Computed properties of Ni12AlAgCu2 (P-1)

This crystal was derived from Co6AgCu (C2/m; itself made from Co3Cu by substitution) by replacing Co by Ni, then replacing 50% of the Ag by Al in an ordered pattern.

How was it computed?
Our DFT code relaxed the cell in r2SCAN, with our DFT code's soft PAW datasets, plane waves to 500 eV, Gaussian smearing of 0.1 eV. That geometry also served for the hybrid HSE06 (our DFT code).

Computing times, on virtual CPUs of a shared AMD EPYC server
Method | k-points | One run
r2SCAN (our DFT code) | 7×5×5 | 3.7 min on 4 CPUs
r2SCAN (VASP) | 7×5×5 | not given
r2SCAN+rVV10 (our DFT code) | 7×5×5 | 1.8 min on 4 CPUs
HISS (our DFT code) | 7×5×5 | 6.2 min on 16 CPUs
HSE06 (our DFT code) | 7×5×5 | 4.7 min on 16 CPUs
One run is the wall time to compute the 16-atom cell from scratch, at fixed geometry with those k-points, plus any analysis of its bands, orbitals and charges, which differs between methods.

r2SCAN tends to overstate a metal's moments. HSE06 tends to make a metal's bands too wide and its moments too large, so a GGA is often nearer to measurement. The density of states is a broadened average over interpolated bands, and can be 20% or more from the value at the Fermi level itself. The spins were started parallel, and another order may lie lower.

What does the calculation predict?
Formation energy (eV/atom): r2SCAN gives −0.001
Spin moment per atom (μB): r2SCAN gives 0.42, HSE06 gives 0.58
Volume per atom (Å³): r2SCAN gives 11.16
Density of states within 0.4 eV of E_F (states/eV per atom): r2SCAN gives 0.94, HSE06 gives 0.30

It has no band gap in r2SCAN, and the states at the Fermi level are mainly Ni d. It has none in HISS or HSE06 either. N12 in the program VASP disagrees on the density of states within 0.4 eV of E_F, giving 1.33 states/eV per atom. PBEsol in our DFT code disagrees on the density of states within 0.4 eV of E_F, giving 1.30 states/eV per atom.

What is known of its stability?
At 0 K, the machine-learned potential SevenNet-l3i5 finds no imaginary vibration in a supercell of 32 atoms. Its r2SCAN energy of mixing from Ni6AgCu and Ni6AlCu in the C2/m structure is +4 meV/atom.

Where are the atoms?
{"space_group": "P-1 (No. 2)", "abc_angstrom": [4.32, 6.635, 6.65], "angles": [106.32, 101.98, 90.5], "sites": [["Ni", "2i", 0.1858, 0.377, 0.0653], ["Ni", "2i", 0.3091, 0.6168, 0.436], ["Ni", "2i", 0.0657, 0.1317, 0.6992], ["Ni", "2i", 0.5625, 0.13, 0.1826], ["Ni", "2i", 0.3728, 0.7434, 0.1163], ["Ni", "2i", 0.1144, 0.2561, 0.3736], ["Cu", "2i", 0.2527, 0.497, 0.7499], ["Al", "1a", 0, 0, 0], ["Ag", "1f", 0.5, 0, 0.5]]}